Relaxed structures: Sc2NiGa

In Sc2NiGa, every Sc atom was replaced by Ti, La or Hf. Each began in the structure of Sc2NiGa, and the atoms and the lattice relaxed within its symmetry.

Sc2NiGa (P4/mmm), relaxed in r2SCAN (our DFT code):
{"group": "P4/mmm", "cell": {"a": 3.24, "c": 6.53}, "sites": [["Ga", "1d", 0.5, 0.5, 0.5], ["Ni", "1c", 0.5, 0.5, 0], ["Sc", "2g", 0, 0, 0.2318]]}

Sc2NiGa (P4/mmm), relaxed in LDA (VASP):
{"group": "P4/mmm", "cell": {"a": 3.146, "c": 6.518}, "sites": [["Ga", "1d", 0.5, 0.5, 0.5], ["Ni", "1c", 0.5, 0.5, 0], ["Sc", "2g", 0, 0, 0.2303]]}

Sc2NiGa (P4/mmm), relaxed in HSE06 (our DFT code):
{"group": "P4/mmm", "cell": {"a": 3.21, "c": 6.711}, "sites": [["Ga", "1d", 0.5, 0.5, 0.5], ["Ni", "1c", 0.5, 0.5, 0], ["Sc", "2g", 0, 0, 0.2282]]}

Ti2NiGa (P4/mmm), relaxed in PBEsol (our DFT code):
{"group": "P4/mmm", "cell": {"a": 2.761, "c": 7.351}, "sites": [["Ga", "1d", 0.5, 0.5, 0.5], ["Ni", "1c", 0.5, 0.5, 0], ["Ti", "2g", 0, 0, 0.2313]]}

Ti2NiGa (P4/mmm), relaxed in LDA (VASP):
{"group": "P4/mmm", "cell": {"a": 2.725, "c": 7.294}, "sites": [["Ga", "1d", 0.5, 0.5, 0.5], ["Ni", "1c", 0.5, 0.5, 0], ["Ti", "2g", 0, 0, 0.2315]]}

Ti2NiGa (P4/mmm), relaxed in r2SCAN+rVV10 (our DFT code):
{"group": "P4/mmm", "cell": {"a": 2.77, "c": 7.382}, "sites": [["Ga", "1d", 0.5, 0.5, 0.5], ["Ni", "1c", 0.5, 0.5, 0], ["Ti", "2g", 0, 0, 0.2312]]}

Ti2NiGa (P4/mmm), relaxed in HSE06 (our DFT code):
{"group": "P4/mmm", "cell": {"a": 2.741, "c": 7.581}, "sites": [["Ga", "1d", 0.5, 0.5, 0.5], ["Ni", "1c", 0.5, 0.5, 0], ["Ti", "2g", 0, 0, 0.2317]]}

La2NiGa (P4/mmm), unstable to distortion according to a learned potential, relaxed in PBEsol (our DFT code):
{"group": "P4/mmm", "cell": {"a": 3.583, "c": 7.25}, "sites": [["Ga", "1d", 0.5, 0.5, 0.5], ["La", "2g", 0, 0, 0.228], ["Ni", "1c", 0.5, 0.5, 0]]}

La2NiGa (P4/mmm), unstable to distortion according to a learned potential, relaxed in LDA (VASP):
{"group": "P4/mmm", "cell": {"a": 3.545, "c": 7.163}, "sites": [["Ga", "1d", 0.5, 0.5, 0.5], ["La", "2g", 0, 0, 0.2263], ["Ni", "1c", 0.5, 0.5, 0]]}

La2NiGa (P4/mmm), unstable to distortion according to a learned potential, relaxed in r2SCAN+rVV10 (our DFT code):
{"group": "P4/mmm", "cell": {"a": 3.61, "c": 7.38}, "sites": [["Ga", "1d", 0.5, 0.5, 0.5], ["La", "2g", 0, 0, 0.2291], ["Ni", "1c", 0.5, 0.5, 0]]}

La2NiGa (P4/mmm), unstable to distortion according to a learned potential, relaxed in HSE06 (our DFT code):
{"group": "P4/mmm", "cell": {"a": 3.617, "c": 7.521}, "sites": [["Ga", "1d", 0.5, 0.5, 0.5], ["La", "2g", 0, 0, 0.2295], ["Ni", "1c", 0.5, 0.5, 0]]}

Hf2NiGa (P4/mmm), relaxed in PBEsol (our DFT code):
{"group": "P4/mmm", "cell": {"a": 2.977, "c": 7.446}, "sites": [["Ga", "1d", 0.5, 0.5, 0.5], ["Hf", "2g", 0, 0, 0.232], ["Ni", "1c", 0.5, 0.5, 0]]}

Hf2NiGa (P4/mmm), relaxed in LDA (VASP):
{"group": "P4/mmm", "cell": {"a": 2.94, "c": 7.384}, "sites": [["Ga", "1d", 0.5, 0.5, 0.5], ["Hf", "2g", 0, 0, 0.2318], ["Ni", "1c", 0.5, 0.5, 0]]}

Hf2NiGa (P4/mmm), relaxed in r2SCAN+rVV10 (our DFT code):
{"group": "P4/mmm", "cell": {"a": 2.985, "c": 7.463}, "sites": [["Ga", "1d", 0.5, 0.5, 0.5], ["Hf", "2g", 0, 0, 0.2321], ["Ni", "1c", 0.5, 0.5, 0]]}

Hf2NiGa (P4/mmm), relaxed in HSE06 (our DFT code):
{"group": "P4/mmm", "cell": {"a": 3.033, "c": 7.404}, "sites": [["Ga", "1d", 0.5, 0.5, 0.5], ["Hf", "2g", 0, 0, 0.232], ["Ni", "1c", 0.5, 0.5, 0]]}

Ti2NiGa (P4/mmm), held on the lattice of Sc2NiGa, spin-polarized, relaxed in r2SCAN (our DFT code):
{"group": "P4/mmm", "cell": {"a": 3.24, "c": 6.529}, "sites": [["Ga", "1d", 0.5, 0.5, 0.5], ["Ni", "1c", 0.5, 0.5, 0], ["Ti", "2g", 0, 0, 0.2267]]}

Ti2NiGa (P4/mmm), held on the lattice of Sc2NiGa, spin-polarized, relaxed in PBEsol (our DFT code):
{"group": "P4/mmm", "cell": {"a": 3.2, "c": 6.527}, "sites": [["Ga", "1d", 0.5, 0.5, 0.5], ["Ni", "1c", 0.5, 0.5, 0], ["Ti", "2g", 0, 0, 0.225]]}

Ti2NiGa (P4/mmm), held on the lattice of Sc2NiGa, spin-polarized, relaxed in LDA (VASP) (doubtful):
{"group": "P4/mmm", "cell": {"a": 3.146, "c": 6.519}, "sites": [["Ga", "1d", 0.5, 0.5, 0.5], ["Ni", "1c", 0.5, 0.5, 0], ["Ti", "2g", 0, 0, 0.2249]]}

Ti2NiGa (P4/mmm), held on the lattice of Sc2NiGa, spin-polarized, relaxed in r2SCAN+rVV10 (our DFT code):
{"group": "P4/mmm", "cell": {"a": 3.23, "c": 6.505}, "sites": [["Ga", "1d", 0.5, 0.5, 0.5], ["Ni", "1c", 0.5, 0.5, 0], ["Ti", "2g", 0, 0, 0.2272]]}

Ti2NiGa (P4/mmm), held on the lattice of Sc2NiGa, spin-polarized, relaxed in HSE06 (our DFT code):
{"group": "P4/mmm", "cell": {"a": 3.21, "c": 6.709}, "sites": [["Ga", "1d", 0.5, 0.5, 0.5], ["Ni", "1c", 0.5, 0.5, 0], ["Ti", "2g", 0, 0, 0.2234]]}
